Hexagonal Ni3Cu7Sn3 from first principles

The starting structure is that of Cu10Sn3 (P63), with the Cu on one of its sites replaced by Ni.

VASP relaxed the atoms and the lattice in PBE, with PBE PAW potentials (Ni_pv, Cu, Sn_d), a 520 eV cutoff, Gaussian smearing of 0.1 eV and 4×4×4 k-points along the computed cell's own vectors. The spins are collinear and spin–orbit coupling is left out, so no moment has an orbital part. An atom's moment is the part within a sphere round it, so the atoms' moments needn't add up to the cell's.

Computing times, on virtual CPUs of a shared server
Method | k-points | Work | Runs | Total CPU time
PBE (VASP) | 4×4×4 | 1 cell of 26 atoms, relaxed | 5 | 7.6 h
A total includes any relaxation, mostly from another method's geometry, and further runs for band edges, spin states, other properties or references, whose cells and meshes can differ.

The PBE formation energy is against the pure elements, each relaxed by the same method, and has no fitted corrections. In a test on known compounds, such values lay typically 0.05 eV per atom from measured enthalpies, and over 0.18 in one case of ten. It doesn't show whether the crystal is stable against other compounds.

Net spin moment of the 26-atom cell: PBE gives 0.00 μB
Formation energy: PBE gives −0.057 eV/atom
Volume: PBE gives 13.85 Å³ per atom

In PBE the state given has no atom with a moment of 0.1 μB or more, and no gap or one of under 0.1 eV. Its spins started with sizes of 1.5 μB on Ni. The crystal was first relaxed from a start with parallel spins, and two other patterns of signs were then tried at that geometry. Both ended with much the same moments as the first. An order that wasn't tried may lie lower. The relaxation kept the symmetry of the atoms and their starting spins. Any distortions of under 0.02 Å were then averaged out.

The crystal is hexagonal (P63). Its 26-atom cell in POSCAR format:
Ni3Cu7Sn3
1.0
7.2493 0 0
-3.6246 6.278 0
0 0 7.915
Ni Cu Sn
6 14 6
Direct
0.6734 0.648 0.0796
0.9746 0.3266 0.0796
0.352 0.0254 0.0796
0.0254 0.6734 0.5796
0.648 0.9746 0.5796
0.3266 0.352 0.5796
0.3333 0.6667 0.0698
0.3296 0.356 0.912
0.0264 0.6704 0.912
0.9736 0.3296 0.412
0 0 0.0022
0.3333 0.6667 0.7434
0.6667 0.3333 0.2434
0.6667 0.3333 0.5698
0.6667 0.3333 0.9275
0.6704 0.644 0.412
0.3333 0.6667 0.4275
0.644 0.9736 0.912
0.356 0.0264 0.412
0 0 0.5022
0.9759 0.2936 0.7448
0.7064 0.6823 0.7448
0.0241 0.7064 0.2448
0.2936 0.3177 0.2448
0.3177 0.0241 0.7448
0.6823 0.9759 0.2448

Spin moments in μB, in the same order of atoms:
PBE: 0.00 0.00 0.00 0.00 0.00 0.00 0.00 0.00 0.00 0.00 0.00 0.00 0.00 0.00 0.00 0.00 0.00 0.00 0.00 0.00 0.00 0.00 0.00 0.00 0.00 0.00